Relaxed structures: Ti4TaCo3

A uniaxial stress strained Ti4TaCo3 along [110]. Positive strain is tensile. Indices refer to the conventional cell of the ordered crystal (P4/mmm). The atoms and the rest of the lattice relaxed, so that the only stress is the imposed one.

Ti4TaCo3 (P4/mmm), relaxed in optB86b-vdW (VASP):
{"group": "P4/mmm", "cell": {"a": 2.992, "c": 12.433}, "sites": [["Co", "1d", 0.5, 0.5, 0.5], ["Co", "2h", 0.5, 0.5, 0.2717], ["Ta", "1c", 0.5, 0.5, 0], ["Ti", "2g", 0, 0, 0.1521], ["Ti", "2g", 0, 0, 0.3848]]}

Ti4TaCo3 (P4/mmm), relaxed in rMS-RPBEl (VASP):
{"group": "P4/mmm", "cell": {"a": 3.005, "c": 12.478}, "sites": [["Co", "1d", 0.5, 0.5, 0.5], ["Co", "2h", 0.5, 0.5, 0.2723], ["Ta", "1c", 0.5, 0.5, 0], ["Ti", "2g", 0, 0, 0.1512], ["Ti", "2g", 0, 0, 0.3844]]}

Ti4TaCo3 (P4/mmm), relaxed in HSE06 (our DFT code):
{"group": "P4/mmm", "cell": {"a": 2.996, "c": 12.433}, "sites": [["Co", "1d", 0.5, 0.5, 0.5], ["Co", "2h", 0.5, 0.5, 0.2762], ["Ta", "1c", 0.5, 0.5, 0], ["Ti", "2g", 0, 0, 0.1507], ["Ti", "2g", 0, 0, 0.3839]]}

Ti4TaCo3 (P4/mmm), relaxed in WC (SIESTA):
{"group": "P4/mmm", "cell": {"a": 2.979, "c": 12.374}, "sites": [["Co", "1d", 0.5, 0.5, 0.5], ["Co", "2h", 0.5, 0.5, 0.2708], ["Ta", "1c", 0.5, 0.5, 0], ["Ti", "2g", 0, 0, 0.1518], ["Ti", "2g", 0, 0, 0.3847]]}

Ti4TaCo3 (P4/mmm), -0.8% uniaxial strain along [110], relaxed in r2SCAN (our DFT code):
{"group": "Cmmm", "cell": {"a": 4.203, "b": 4.249, "c": 12.534}, "sites": [["Co", "2c", 0, 0.5, 0.5], ["Co", "4l", 0, 0.5, 0.2733], ["Ta", "2b", 0, 0.5, 0], ["Ti", "4k", 0, 0, 0.1527], ["Ti", "4k", 0, 0, 0.3849]]}

Ti4TaCo3 (P4/mmm), -0.8% uniaxial strain along [110], relaxed in PBEsol (our DFT code):
{"group": "Cmmm", "cell": {"a": 4.178, "b": 4.224, "c": 12.414}, "sites": [["Co", "2c", 0, 0.5, 0.5], ["Co", "4l", 0, 0.5, 0.2716], ["Ta", "2b", 0, 0.5, 0], ["Ti", "4k", 0, 0, 0.1524], ["Ti", "4k", 0, 0, 0.3848]]}

Ti4TaCo3 (P4/mmm), -0.8% uniaxial strain along [110], relaxed in r2SCAN+rVV10 (our DFT code):
{"group": "Cmmm", "cell": {"a": 4.191, "b": 4.236, "c": 12.503}, "sites": [["Co", "2c", 0, 0.5, 0.5], ["Co", "4l", 0, 0.5, 0.2731], ["Ta", "2b", 0, 0.5, 0], ["Ti", "4k", 0, 0, 0.1528], ["Ti", "4k", 0, 0, 0.3849]]}

Ti4TaCo3 (P4/mmm), +0.8% uniaxial strain along [110], relaxed in r2SCAN (our DFT code):
{"group": "Cmmm", "cell": {"a": 4.223, "b": 4.27, "c": 12.46}, "sites": [["Co", "2c", 0, 0.5, 0.5], ["Co", "4l", 0, 0.5, 0.2728], ["Ta", "2b", 0, 0.5, 0], ["Ti", "4k", 0, 0, 0.152], ["Ti", "4k", 0, 0, 0.3847]]}

Ti4TaCo3 (P4/mmm), +0.8% uniaxial strain along [110], relaxed in PBEsol (our DFT code):
{"group": "Cmmm", "cell": {"a": 4.199, "b": 4.246, "c": 12.333}, "sites": [["Co", "2c", 0, 0.5, 0.5], ["Co", "4l", 0, 0.5, 0.2711], ["Ta", "2b", 0, 0.5, 0], ["Ti", "4k", 0, 0, 0.1516], ["Ti", "4k", 0, 0, 0.3846]]}

Ti4TaCo3 (P4/mmm), +0.8% uniaxial strain along [110], relaxed in r2SCAN+rVV10 (our DFT code):
{"group": "Cmmm", "cell": {"a": 4.212, "b": 4.258, "c": 12.424}, "sites": [["Co", "2c", 0, 0.5, 0.5], ["Co", "4l", 0, 0.5, 0.2726], ["Ta", "2b", 0, 0.5, 0], ["Ti", "4k", 0, 0, 0.1521], ["Ti", "4k", 0, 0, 0.3847]]}

Ti4TaCo3 (P4/mmm), +1.6% uniaxial strain along [110], relaxed in r2SCAN (our DFT code):
{"group": "Cmmm", "cell": {"a": 4.209, "b": 4.304, "c": 12.43}, "sites": [["Co", "2c", 0, 0.5, 0.5], ["Co", "4l", 0, 0.5, 0.2726], ["Ta", "2b", 0, 0.5, 0], ["Ti", "4k", 0, 0, 0.1518], ["Ti", "4k", 0, 0, 0.3846]]}

Ti4TaCo3 (P4/mmm), +1.6% uniaxial strain along [110], relaxed in PBEsol (our DFT code):
{"group": "Cmmm", "cell": {"a": 4.186, "b": 4.279, "c": 12.299}, "sites": [["Co", "2c", 0, 0.5, 0.5], ["Co", "4l", 0, 0.5, 0.271], ["Ta", "2b", 0, 0.5, 0], ["Ti", "4k", 0, 0, 0.1513], ["Ti", "4k", 0, 0, 0.3845]]}

Ti4TaCo3 (P4/mmm), +1.6% uniaxial strain along [110], relaxed in optB86b-vdW (VASP):
{"group": "Cmmm", "cell": {"a": 4.206, "b": 4.299, "c": 12.36}, "sites": [["Co", "2c", 0, 0.5, 0.5], ["Co", "4l", 0, 0.5, 0.2713], ["Ta", "2b", 0, 0.5, 0], ["Ti", "4k", 0, 0, 0.1515], ["Ti", "4k", 0, 0, 0.3846]]}

Ti4TaCo3 (P4/mmm), +1.6% uniaxial strain along [110], relaxed in r2SCAN+rVV10 (our DFT code):
{"group": "Cmmm", "cell": {"a": 4.198, "b": 4.292, "c": 12.393}, "sites": [["Co", "2c", 0, 0.5, 0.5], ["Co", "4l", 0, 0.5, 0.2724], ["Ta", "2b", 0, 0.5, 0], ["Ti", "4k", 0, 0, 0.1518], ["Ti", "4k", 0, 0, 0.3846]]}

Ti4TaCo3 (P4/mmm), +1.6% uniaxial strain along [110], relaxed in TM (VASP):
{"group": "Cmmm", "cell": {"a": 4.207, "b": 4.297, "c": 12.396}, "sites": [["Co", "2c", 0, 0.5, 0.5], ["Co", "4l", 0, 0.5, 0.272], ["Ta", "2b", 0, 0.5, 0], ["Ti", "4k", 0, 0, 0.1516], ["Ti", "4k", 0, 0, 0.3846]]}

Ti4TaCo3 (P4/mmm), +1.6% uniaxial strain along [110], relaxed in rMS-RPBEl (VASP):
{"group": "Cmmm", "cell": {"a": 4.227, "b": 4.318, "c": 12.402}, "sites": [["Co", "2c", 0, 0.5, 0.5], ["Co", "4l", 0, 0.5, 0.2716], ["Ta", "2b", 0, 0.5, 0], ["Ti", "4k", 0, 0, 0.1503], ["Ti", "4k", 0, 0, 0.3841]]}

Ti4TaCo3 (P4/mmm), +1.6% uniaxial strain along [110], relaxed in HSE06 (our DFT code):
{"group": "Cmmm", "cell": {"a": 4.211, "b": 4.304, "c": 12.376}, "sites": [["Co", "2c", 0, 0.5, 0.5], ["Co", "4l", 0, 0.5, 0.2756], ["Ta", "2b", 0, 0.5, 0], ["Ti", "4k", 0, 0, 0.1502], ["Ti", "4k", 0, 0, 0.3838]]}

Ti4TaCo3 (P4/mmm), +1.6% uniaxial strain along [110], relaxed in WC (SIESTA):
{"group": "Cmmm", "cell": {"a": 4.184, "b": 4.28, "c": 12.311}, "sites": [["Co", "2c", 0, 0.5, 0.5], ["Co", "4l", 0, 0.5, 0.2707], ["Ta", "2b", 0, 0.5, 0], ["Ti", "4k", 0, 0, 0.1512], ["Ti", "4k", 0, 0, 0.3844]]}

Ti4TaCo3 (P4/mmm), +1.6% uniaxial strain along [110], other dimensions held, relaxed in r2SCAN (our DFT code):
{"group": "Cmmm", "cell": {"a": 4.237, "b": 4.304, "c": 12.494}, "sites": [["Co", "2c", 0, 0.5, 0.5], ["Co", "4l", 0, 0.5, 0.273], ["Ta", "2b", 0, 0.5, 0], ["Ti", "4k", 0, 0, 0.1519], ["Ti", "4k", 0, 0, 0.3847]]}

Ti4TaCo3 (P4/mmm), +1.6% uniaxial strain along [110], other dimensions held, relaxed in PBEsol (our DFT code):
{"group": "Cmmm", "cell": {"a": 4.212, "b": 4.279, "c": 12.371}, "sites": [["Co", "2c", 0, 0.5, 0.5], ["Co", "4l", 0, 0.5, 0.2714], ["Ta", "2b", 0, 0.5, 0], ["Ti", "4k", 0, 0, 0.1516], ["Ti", "4k", 0, 0, 0.3846]]}

Ti4TaCo3 (P4/mmm), +1.6% uniaxial strain along [110], other dimensions held, relaxed in r2SCAN+rVV10 (our DFT code):
{"group": "Cmmm", "cell": {"a": 4.225, "b": 4.292, "c": 12.46}, "sites": [["Co", "2c", 0, 0.5, 0.5], ["Co", "4l", 0, 0.5, 0.2728], ["Ta", "2b", 0, 0.5, 0], ["Ti", "4k", 0, 0, 0.152], ["Ti", "4k", 0, 0, 0.3847]]}
